Relaxed structures: VMoMnFeAl

Films of VMoMnFeAl with (11-20) faces were cut to different thicknesses. Each has the bulk's composition, and bare surfaces. Indices refer to the conventional cell of the ordered crystal (R3m). The in-plane lattice was held at the bulk's, and all atoms relaxed.

The (11-20) surface of VMoMnFeAl (R3m), 4.1 Å film, relaxed in r2SCAN:
10
Lattice="6.3867 0.0036 0 -1.1852 4.7714 0 0 0 15.0287" pbc="T T F"
Al 4.398 0.405 6.268
Mo 5.126 3.169 6.504
V 2.562 2.476 6.575
Mn 0.422 1.18 6.708
Fe 0.902 4.265 6.71
Fe 4.688 1.882 8.319
Mn 3.023 3.567 8.321
V 6.348 0.092 8.453
Mo 2.525 0.782 8.525
Al 0.612 2.789 8.761

The (11-20) surface of VMoMnFeAl (R3m), 4.1 Å film, relaxed in PBEsol:
10
Lattice="6.3596 0.0004 0 -1.1826 4.7522 0 0 0 15.0287" pbc="T T F"
Al 4.38 0.406 6.257
Mo 5.098 3.165 6.518
V 2.553 2.457 6.573
Mn 0.422 1.176 6.72
Fe 0.894 4.238 6.712
Fe 4.665 1.862 8.317
Mn 3.011 3.552 8.309
V 6.324 0.081 8.456
Mo 2.51 0.788 8.511
Al 0.608 2.782 8.771

The (11-20) surface of VMoMnFeAl (R3m), 6.1 Å film, relaxed in r2SCAN:
15
Lattice="6.3867 0.0036 0 -1.1852 4.7714 0 0 0 17.0573" pbc="T T F"
Al 4.412 0.393 6.294
Mo 5.098 3.125 6.527
Mn 0.456 1.195 6.61
V 2.549 2.491 6.553
Fe 0.866 4.285 6.634
Mo 2.513 0.83 8.529
Fe 4.764 1.838 8.529
Al 0.651 2.771 8.529
Mn 2.971 3.697 8.529
V 5.168 4.762 8.529
Mn 0.456 1.195 10.448
Fe 0.866 4.285 10.423
V 2.549 2.491 10.505
Mo 5.098 3.125 10.53
Al 4.412 0.393 10.763

The (11-20) surface of VMoMnFeAl (R3m), 6.1 Å film, relaxed in PBEsol:
15
Lattice="6.3596 0.0004 0 -1.1826 4.7522 0 0 0 17.0573" pbc="T T F"
Al 4.391 0.396 6.289
Mo 5.061 3.121 6.541
Mn 0.452 1.185 6.622
V 2.543 2.478 6.558
Fe 0.865 4.259 6.644
Mo 2.502 0.832 8.529
Fe 4.738 1.818 8.529
Al 0.645 2.758 8.529
Mn 2.968 3.681 8.529
V 5.152 4.733 8.529
Mn 0.452 1.185 10.435
Fe 0.865 4.259 10.414
V 2.543 2.478 10.5
Mo 5.061 3.121 10.517
Al 4.391 0.396 10.768

The (11-20) surface of VMoMnFeAl (R3m), 8.1 Å film, relaxed in r2SCAN:
20
Lattice="6.3867 0.0036 0 -1.1852 4.7714 0 0 0 19.086" pbc="T T F"
Al 4.405 0.396 6.302
V 2.53 2.477 6.548
Mo 5.115 3.152 6.509
Mn 0.428 1.215 6.613
Fe 0.869 4.269 6.641
Mo 2.493 0.81 8.509
Fe 4.743 1.832 8.481
Mn 2.991 3.692 8.479
V 5.189 4.772 8.489
Al 0.656 2.765 8.557
Al 4.442 0.381 10.529
Mn 0.39 1.304 10.607
V 2.588 2.385 10.597
Mo 5.094 3.198 10.577
Fe 0.957 4.216 10.605
Fe 4.655 1.885 12.445
V 6.316 0.093 12.538
Mn 3.029 3.602 12.473
Mo 2.515 0.764 12.577
Al 0.619 2.779 12.784

The (11-20) surface of VMoMnFeAl (R3m), 8.1 Å film, relaxed in PBEsol:
20
Lattice="6.3596 0.0004 0 -1.1826 4.7522 0 0 0 19.086" pbc="T T F"
Al 4.382 0.398 6.295
Mo 5.075 3.146 6.525
Mn 0.423 1.2 6.639
V 2.53 2.468 6.558
Fe 0.865 4.25 6.658
Mo 2.48 0.811 8.519
Fe 4.718 1.818 8.485
Mn 2.985 3.672 8.473
V 5.173 4.743 8.497
Al 0.651 2.754 8.565
Al 4.422 0.378 10.521
Mn 0.396 1.296 10.613
V 2.585 2.367 10.589
Mo 5.068 3.187 10.567
Fe 0.947 4.193 10.601
Fe 4.636 1.874 12.428
Mn 3.012 3.576 12.447
V 6.302 0.092 12.528
Mo 2.486 0.77 12.561
Al 0.611 2.774 12.791
